Relaxed structures: MoCoNi2Si5

In MoCoNi2Si5, every Mo atom was replaced by Nb, Ta or W. Each began in the structure of MoCoNi2Si5, and the atoms and the lattice relaxed within its symmetry.

MoCoNi2Si5 (Imm2), relaxed in PBEsol (GPAW) (doubtful: the result may have an error that comes from the set-up or the analysis):
{"group": "Imm2", "cell": {"a": 3.797, "b": 3.798, "c": 16.633}, "sites": [["Co", "2b", 0, 0.5, 0.9953], ["Mo", "2a", 0, 0, 0.5811], ["Ni", "2b", 0, 0.5, 0.3332], ["Ni", "2b", 0, 0.5, 0.6727], ["Si", "2a", 0, 0, 0.082], ["Si", "2a", 0, 0, 0.2555], ["Si", "2a", 0, 0, 0.4172], ["Si", "2a", 0, 0, 0.7495], ["Si", "2a", 0, 0, 0.9135]]}

MoCoNi2Si5 (Imm2), relaxed in SOGGA11 (VASP):
{"group": "Imm2", "cell": {"a": 3.855, "b": 3.865, "c": 16.917}, "sites": [["Co", "2b", 0, 0.5, 0.9968], ["Mo", "2a", 0, 0, 0.5803], ["Ni", "2b", 0, 0.5, 0.3338], ["Ni", "2b", 0, 0.5, 0.6708], ["Si", "2a", 0, 0, 0.0816], ["Si", "2a", 0, 0, 0.2563], ["Si", "2a", 0, 0, 0.4182], ["Si", "2a", 0, 0, 0.7485], ["Si", "2a", 0, 0, 0.9136]]}

NbCoNi2Si5 (Imm2), relaxed in PBEsol (GPAW) (doubtful: the result may have an error that comes from the set-up or the analysis):
{"group": "Imm2", "cell": {"a": 3.84, "b": 3.846, "c": 16.59}, "sites": [["Co", "2a", 0, 0, 0.0045], ["Nb", "2b", 0, 0.5, 0.9183], ["Ni", "2a", 0, 0, 0.3272], ["Ni", "2a", 0, 0, 0.6669], ["Si", "2b", 0, 0.5, 0.0837], ["Si", "2b", 0, 0.5, 0.2449], ["Si", "2b", 0, 0.5, 0.4189], ["Si", "2b", 0, 0.5, 0.5864], ["Si", "2b", 0, 0.5, 0.749]]}

NbCoNi2Si5 (Imm2), relaxed in SOGGA11 (VASP):
{"group": "Imm2", "cell": {"a": 3.906, "b": 3.906, "c": 16.894}, "sites": [["Co", "2b", 0, 0.5, 0.0039], ["Nb", "2a", 0, 0, 0.9189], ["Ni", "2b", 0, 0.5, 0.3282], ["Ni", "2b", 0, 0.5, 0.6663], ["Si", "2a", 0, 0, 0.0829], ["Si", "2a", 0, 0, 0.244], ["Si", "2a", 0, 0, 0.4194], ["Si", "2a", 0, 0, 0.5866], ["Si", "2a", 0, 0, 0.7499]]}

TaCoNi2Si5 (Imm2), relaxed in PBEsol (GPAW) (doubtful: the result may have an error that comes from the set-up or the analysis):
{"group": "Imm2", "cell": {"a": 3.842, "b": 3.851, "c": 16.584}, "sites": [["Co", "2a", 0, 0, 0.0047], ["Ni", "2a", 0, 0, 0.3273], ["Ni", "2a", 0, 0, 0.6668], ["Si", "2b", 0, 0.5, 0.0835], ["Si", "2b", 0, 0.5, 0.2448], ["Si", "2b", 0, 0.5, 0.4195], ["Si", "2b", 0, 0.5, 0.5865], ["Si", "2b", 0, 0.5, 0.7489], ["Ta", "2b", 0, 0.5, 0.9181]]}

TaCoNi2Si5 (Imm2), relaxed in SOGGA11 (VASP):
{"group": "Imm2", "cell": {"a": 3.917, "b": 3.919, "c": 16.903}, "sites": [["Co", "2b", 0, 0.5, 0.0044], ["Ni", "2b", 0, 0.5, 0.3279], ["Ni", "2b", 0, 0.5, 0.6663], ["Si", "2a", 0, 0, 0.0829], ["Si", "2a", 0, 0, 0.2437], ["Si", "2a", 0, 0, 0.4202], ["Si", "2a", 0, 0, 0.5867], ["Si", "2a", 0, 0, 0.7496], ["Ta", "2a", 0, 0, 0.9184]]}

WCoNi2Si5 (Imm2), relaxed in PBEsol (GPAW) (doubtful: the result may have an error that comes from the set-up or the analysis):
{"group": "Imm2", "cell": {"a": 3.804, "b": 3.805, "c": 16.626}, "sites": [["Co", "2b", 0, 0.5, 0.9953], ["Ni", "2b", 0, 0.5, 0.3333], ["Ni", "2b", 0, 0.5, 0.6722], ["Si", "2a", 0, 0, 0.0815], ["Si", "2a", 0, 0, 0.256], ["Si", "2a", 0, 0, 0.4172], ["Si", "2a", 0, 0, 0.7497], ["Si", "2a", 0, 0, 0.9134], ["W", "2a", 0, 0, 0.5815]]}

WCoNi2Si5 (Imm2), relaxed in SOGGA11 (VASP):
{"group": "Imm2", "cell": {"a": 3.881, "b": 3.892, "c": 16.866}, "sites": [["Co", "2a", 0, 0, 0.998], ["Ni", "2a", 0, 0, 0.3339], ["Ni", "2a", 0, 0, 0.669], ["Si", "2b", 0, 0.5, 0.0811], ["Si", "2b", 0, 0.5, 0.2566], ["Si", "2b", 0, 0.5, 0.4182], ["Si", "2b", 0, 0.5, 0.7486], ["Si", "2b", 0, 0.5, 0.9135], ["W", "2b", 0, 0.5, 0.5809]]}
